Crystal record: SrNi2Si (Pmmn)

The starting structure is a calculated one from the Open Quantum Materials Database.

How was it computed?
We optimised the atoms and lattice with plane-wave r2SCAN in our DFT code, keeping the symmetry. For comparison we relaxed it with the hybrid HSE06 (our DFT code).

Computing times, on virtual CPUs of a shared AMD EPYC server
Method | k-points | One run
r2SCAN (our DFT code) | 9×6×7 | 86 s on 1 CPU
r2SCAN+rVV10 (VASP) | 9×6×7 | not given
mBEEF (VASP) | 9×6×7 | not given
HSE06 (our DFT code) | 7×5×6 | 2 min on 4 CPUs
PBEsol+DMFT (w2dynamics) | 10×6×6 | not given
One run is the wall time to compute the 8-atom cell from scratch, at fixed geometry with those k-points, plus any analysis of its bands, orbitals and charges, which differs between methods. DMFT's k-points and times are for primitive cells, which can have fewer atoms, and one run covers its bands and all the iterations of its loop.

The properties listed below are for a state with no moment on Ni. The resistivity is only the part that phonons cause in a perfect, ordered crystal, by the Boltzmann equation with harmonic phonons and no thermal expansion. In tests, half of 74 compounds measured 1.1 to 2 times r2SCAN's value, or 1.2 to 2.1 times PBEsol's, in part from their defects. A quarter measured more, carbides often several times as much, and a few about a third less than was computed. The mean over directions is the inverse of the mean conductivity, and is near a polycrystal's value. HSE06 tends to make a metal's bands too wide and its moments too large, so a GGA is often nearer to measurement.

Where are the atoms?
{"space_group": "Pmmn (No. 59, origin choice 1)", "abc_angstrom": [3.993, 6.48, 5.673], "angles": [90, 90, 90], "sites": [["Si", "2b", 0.5, 0, 0.4036], ["Ni", "4e", 0, 0.1857, 0.399], ["Sr", "2a", 0, 0, 0.8818]]}

What does the calculation predict?
Property | Method and value
Formation energy (eV/atom) | r2SCAN gives −0.509, HSE06 gives −0.511
Volume per atom (Å³) | r2SCAN gives 18.35, HSE06 gives 18.25
Resistivity from phonons at 300 K (mean over directions), in μΩ cm | r2SCAN gives 10.6
Bulk modulus (GPa) | HSE06 gives 76

It has no band gap in r2SCAN. It has none in HSE06 either. Dynamical mean-field theory (PBEsol+DMFT in w2dynamics; U = 8.5 eV and J = 0.93 eV on Ni d) describes the paramagnet at 600 K. Such results depend on U and J. The paramagnet is a Fermi liquid. It has a mass enhancement of 1.2 and no large unscreened d moment.

What has been measured?
The measured lattice constant a is 4.0296 Å (Braun et al., 2019), while r2SCAN gives 3.993 Å. The measured lattice constant c is 5.6839 Å (Braun et al., 2019), while r2SCAN gives 5.673 Å. The measured lattice constant b is 6.5121 Å (Braun et al., 2019), while r2SCAN gives 6.480 Å. The measured volume per atom is 18.64 Å³ (Braun et al., 2019), while r2SCAN gives 18.35 Å³.

What is known of its stability?
At 0 K, r2SCAN finds no imaginary vibration in a supercell of 96 atoms.